Relaxed structures: Rb5AgSb2

One point defect at a time was put into Rb5AgSb2: Rb-on-Ag antisite; Sb vacancy. The perfect cell has 32 atoms. Its lattice was held, and the atoms relaxed.

Rb5AgSb2 (R-3m), relaxed in r2SCAN (VASP):
{"group": "R-3m", "cell": {"a": 6.231, "c": 29.782}, "sites": [["Ag", "3b", 0, 0, 0.5], ["Rb", "3a", 0, 0, 0], ["Rb", "6c", 0, 0, 0.1339], ["Rb", "6c", 0, 0, 0.2837], ["Sb", "6c", 0, 0, 0.4102]]}

Rb5AgSb2 (R-3m), relaxed in PBEsol (VASP):
{"group": "R-3m", "cell": {"a": 6.161, "c": 29.406}, "sites": [["Ag", "3b", 0, 0, 0.5], ["Rb", "3a", 0, 0, 0], ["Rb", "6c", 0, 0, 0.1331], ["Rb", "6c", 0, 0, 0.2831], ["Sb", "6c", 0, 0, 0.4097]]}

A neutral Rb-on-Ag antisite in Rb5AgSb2 (R-3m), 32-atom cell, relaxed in r2SCAN (VASP):
32
Lattice="-6.2315 -3.5978 9.9274 6.2315 -3.5978 9.9274 0 7.1955 9.9274" pbc="T T T"
Rb -0.024 -0.051 3.957
Sb 3.23 -1.775 7.634
Sb 0.059 3.554 7.651
Sb -2.828 -1.726 7.929
Rb 0.186 0.026 8.508
Rb 0.024 -3.494 9.924
Rb -2.856 1.769 9.922
Rb 0.146 3.63 11.343
Rb 3.169 -1.796 11.375
Rb -3.176 -1.781 11.512
Sb 0.033 0.059 12.189
Rb 3.014 1.763 13.717
Rb -0.344 -3.212 13.784
Rb -2.996 1.669 13.815
Ag -3.068 -5.364 14.891
Ag -6.172 -0.075 14.898
Ag 0.048 0.068 14.87
Rb 3.219 -1.779 15.939
Rb -0.001 3.679 15.898
Rb -3.16 -1.797 15.991
Sb -0.035 -0.058 17.517
Rb 3.041 1.748 18.315
Rb -3.077 1.875 18.399
Rb 0.17 -3.636 18.458
Rb -2.898 -1.748 19.827
Rb -6.227 3.576 19.815
Rb 0.193 0.077 21.208
Sb 3.388 1.853 21.881
Sb -0.01 -3.489 22.177
Sb -2.973 1.775 22.156
Rb 1.865 1.539 24.835
Rb -0.636 -0.481 25.865

A neutral Rb-on-Ag antisite in Rb5AgSb2 (R-3m), 32-atom cell, relaxed in PBEsol (VASP):
32
Lattice="-6.161 -3.5571 9.8021 6.161 -3.5571 9.8021 0 7.1141 9.8021" pbc="T T T"
Rb -0.016 -0.049 3.897
Sb 3.173 -1.764 7.552
Sb 0.04 3.517 7.55
Sb -2.786 -1.708 7.855
Rb 0.18 0.036 8.399
Rb 0.016 -3.468 9.783
Rb -2.855 1.76 9.798
Rb 3.117 -1.778 11.248
Rb 0.154 3.568 11.204
Rb -3.145 -1.762 11.377
Sb 0.029 0.052 12.038
Rb -0.353 -3.187 13.581
Rb -2.97 1.624 13.622
Rb 2.998 1.754 13.552
Ag -3.031 -5.315 14.702
Ag -6.116 -0.054 14.693
Ag 0.042 0.054 14.698
Rb 0.001 3.623 15.709
Rb -3.136 -1.781 15.807
Rb 3.175 -1.732 15.758
Sb -0.05 -0.063 17.328
Rb 2.997 1.728 18.043
Rb 0.161 -3.608 18.186
Rb -3.06 1.849 18.15
Rb -2.839 -1.735 19.586
Rb 6.15 3.534 19.595
Rb 0.186 0.081 20.976
Sb 3.369 1.82 21.552
Sb -0.016 -3.459 21.863
Sb -2.952 1.757 21.86
Rb 1.937 1.567 24.505
Rb -0.56 -0.425 25.596

A neutral Sb vacancy in Rb5AgSb2 (R-3m), 32-atom cell, spin-polarized, relaxed in r2SCAN (VASP):
{"group": "R3m", "cell": {"a": 12.463, "c": 29.782}, "sites": [["Ag", "3a", 0, 0, 0.4829], ["Ag", "9b", 0.0013, 0.5007, 0.5002], ["Rb", "3a", 0, 0, 0.0083], ["Rb", "3a", 0, 0, 0.1358], ["Rb", "3a", 0, 0, 0.2829], ["Rb", "3a", 0, 0, 0.7284], ["Rb", "3a", 0, 0, 0.8741], ["Rb", "9b", 0.1668, 0.3335, 0.1977], ["Rb", "9b", 0.1692, 0.3383, 0.6163], ["Rb", "9b", 0.1709, 0.3418, 0.472], ["Rb", "9b", 0.177, 0.354, 0.0517], ["Rb", "9b", 0.1839, 0.3678, 0.3279], ["Sb", "3a", 0, 0, 0.5802], ["Sb", "9b", 0.1677, 0.3353, 0.9236], ["Sb", "9b", 0.1689, 0.3378, 0.7433]]}

A neutral Sb vacancy in Rb5AgSb2 (R-3m), 32-atom cell, spin-polarized, relaxed in PBEsol (VASP):
{"group": "R3m", "cell": {"a": 12.322, "c": 29.406}, "sites": [["Ag", "3a", 0, 0, 0.985], ["Ag", "9b", 0.0014, 0.5007, 0.0002], ["Rb", "3a", 0, 0, 0.2294], ["Rb", "3a", 0, 0, 0.3741], ["Rb", "3a", 0, 0, 0.5075], ["Rb", "3a", 0, 0, 0.6347], ["Rb", "3a", 0, 0, 0.7822], ["Rb", "9b", 0.0009, 0.5004, 0.3651], ["Rb", "9b", 0.1693, 0.3385, 0.1154], ["Rb", "9b", 0.1704, 0.3408, 0.971], ["Rb", "9b", 0.1769, 0.3538, 0.5521], ["Rb", "9b", 0.1838, 0.3676, 0.8283], ["Sb", "3a", 0, 0, 0.0805], ["Sb", "9b", 0.1675, 0.3351, 0.4241], ["Sb", "9b", 0.1689, 0.3378, 0.2429]]}
